Relaxed structures: Sc2In2AlN5

One point defect at a time was put into Sc2In2AlN5: Al vacancy; Al-on-In antisite (site 1 of 2); N interstitial. The perfect cell has 40 atoms. Its lattice was held, and the atoms relaxed.

A neutral Al vacancy in Sc2In2AlN5 (R3m), 40-atom cell, spin-polarized, relaxed in PBEsol (VASP):
{"group": "R3m", "cell": {"a": 6.326, "c": 38.675}, "sites": [["Al", "9b", 0.1685, 0.337, 0.7307], ["In", "3a", 0, 0, 0.2005], ["In", "3a", 0, 0, 0.7987], ["In", "9b", 0.0013, 0.5007, 0.201], ["In", "9b", 0.1696, 0.3392, 0.1275], ["N", "3a", 0, 0, 0.0933], ["N", "3a", 0, 0, 0.3029], ["N", "3a", 0, 0, 0.4977], ["N", "3a", 0, 0, 0.7017], ["N", "3a", 0, 0, 0.903], ["N", "9b", 0.0002, 0.5001, 0.9031], ["N", "9b", 0.0009, 0.5004, 0.3019], ["N", "9b", 0.0215, 0.5108, 0.7014], ["N", "9b", 0.1683, 0.3365, 0.832], ["N", "9b", 0.1822, 0.3643, 0.4276], ["Sc", "3a", 0, 0, 0.0012], ["Sc", "3a", 0, 0, 0.6036], ["Sc", "9b", 0.0071, 0.5035, 0.0051], ["Sc", "9b", 0.1672, 0.3345, 0.9361]]}

A neutral Al-on-In antisite (site 1 of 2) in Sc2In2AlN5 (R3m), 40-atom cell, relaxed in PBEsol (VASP):
{"group": "R3m", "cell": {"a": 6.326, "c": 38.675}, "sites": [["Al", "3a", 0, 0, 0.3975], ["Al", "3a", 0, 0, 0.7969], ["Al", "9b", 0.0056, 0.5028, 0.3995], ["In", "3a", 0, 0, 0.1997], ["In", "9b", 0.1669, 0.3338, 0.1298], ["In", "9b", 0.1676, 0.3351, 0.5335], ["N", "3a", 0, 0, 0.0929], ["N", "3a", 0, 0, 0.3022], ["N", "3a", 0, 0, 0.4988], ["N", "3a", 0, 0, 0.7025], ["N", "3a", 0, 0, 0.903], ["N", "9b", 0.0015, 0.5008, 0.9025], ["N", "9b", 0.0168, 0.5084, 0.4962], ["N", "9b", 0.1668, 0.3336, 0.6357], ["N", "9b", 0.1687, 0.3374, 0.0365], ["N", "9b", 0.1763, 0.3525, 0.4286], ["Sc", "3a", 0, 0, 0.0035], ["Sc", "3a", 0, 0, 0.6017], ["Sc", "9b", 0, 0.5, 0.6021], ["Sc", "9b", 0.167, 0.3341, 0.3361]]}

A neutral N interstitial in Sc2In2AlN5 (R3m), 40-atom cell, spin-polarized, relaxed in PBEsol (VASP):
41
Lattice="3.1632 5.4788 0 3.1632 -5.4788 0 -3.1632 1.8263 -12.8916" pbc="T T T"
Sc 1.559 4.576 -12.854
Sc 0 7.277 -12.854
Sc 1.566 -0.925 -12.761
Sc -0.068 1.784 -12.844
N 0.083 0.105 -11.451
N 1.309 2.579 -11.487
N -1.447 2.756 -11.455
N 2.452 3.239 -11.538
N 0.032 5.495 -11.485
Al -1.533 0.945 -10.369
Al 1.58 0.88 -10.321
Al -0.032 3.665 -10.322
Al 0.226 -1.681 -10.133
N 1.674 -0.859 -9.208
N 0.002 1.831 -9.182
N 3.202 1.855 -9.25
N 1.628 4.587 -9.25
In 1.625 -2.743 -7.768
In 0.017 0.044 -7.766
In 3.22 0.034 -7.819
In 1.614 2.759 -7.841
N 0.032 -1.806 -6.48
N 1.616 0.934 -6.463
N 0.034 3.674 -6.464
N -1.562 0.926 -6.428
In 1.605 -0.899 -5.091
In 0.026 1.842 -5.08
In 3.178 1.839 -5.086
In 1.599 4.574 -5.086
N 1.589 -2.73 -3.743
N 0.012 0.001 -3.743
N 3.173 0.005 -3.737
N 1.597 2.748 -3.743
Sc 3.171 -1.832 -2.495
Sc 1.581 0.92 -2.495
Sc 4.749 0.914 -2.497
Sc 3.154 3.646 -2.489
N 3.174 -3.648 -1.271
N 1.581 -0.916 -1.22
N 4.753 -0.92 -1.217
N 3.163 1.834 -1.216
